Relaxed structures: ZrTiN2

One point defect at a time was put into ZrTiN2: N vacancy; Ti vacancy; Zr-on-Ti antisite. The perfect cell has 28 atoms. Its lattice was held, and the atoms relaxed.

A neutral N vacancy in ZrTiN2 (R-3m), 28-atom cell, relaxed in r2SCAN (VASP):
{"group": "R3", "cell": {"a": 8.289, "c": 15.27}, "sites": [["N", "3a", 0, 0, 0.7545], ["N", "9b", 0.0488, 0.8103, 0.911], ["N", "9b", 0.0497, 0.81, 0.4225], ["N", "9b", 0.1445, 0.4289, 0.2443], ["N", "9b", 0.1445, 0.4311, 0.7576], ["Ti", "3a", 0, 0, 0.5002], ["Ti", "9b", 0.0508, 0.7993, 0.1629], ["Ti", "9b", 0.1434, 0.4294, 0.5007], ["Zr", "3a", 0, 0, 0.0008], ["Zr", "9b", 0.0491, 0.8093, 0.6661], ["Zr", "9b", 0.1388, 0.4251, 0.0017]]}

A neutral Ti vacancy in ZrTiN2 (R-3m), 28-atom cell, relaxed in r2SCAN (VASP):
{"group": "R-3", "cell": {"a": 8.289, "c": 15.27}, "sites": [["N", "6c", 0, 0, 0.2553], ["N", "18f", 0.0487, 0.8108, 0.4127], ["N", "18f", 0.0536, 0.7992, 0.9194], ["Ti", "18f", 0.0509, 0.8052, 0.6692], ["Zr", "3b", 0, 0, 0.5], ["Zr", "18f", 0.0519, 0.82, 0.16]]}

A neutral Zr-on-Ti antisite in ZrTiN2 (R-3m), 28-atom cell, relaxed in r2SCAN (VASP):
{"group": "R-3", "cell": {"a": 8.289, "c": 15.27}, "sites": [["N", "6c", 0, 0, 0.2556], ["N", "18f", 0.0461, 0.8086, 0.4113], ["N", "18f", 0.0496, 0.8051, 0.9205], ["Ti", "18f", 0.0447, 0.811, 0.6667], ["Zr", "3a", 0, 0, 0], ["Zr", "3b", 0, 0, 0.5], ["Zr", "18f", 0.0487, 0.8095, 0.1679]]}
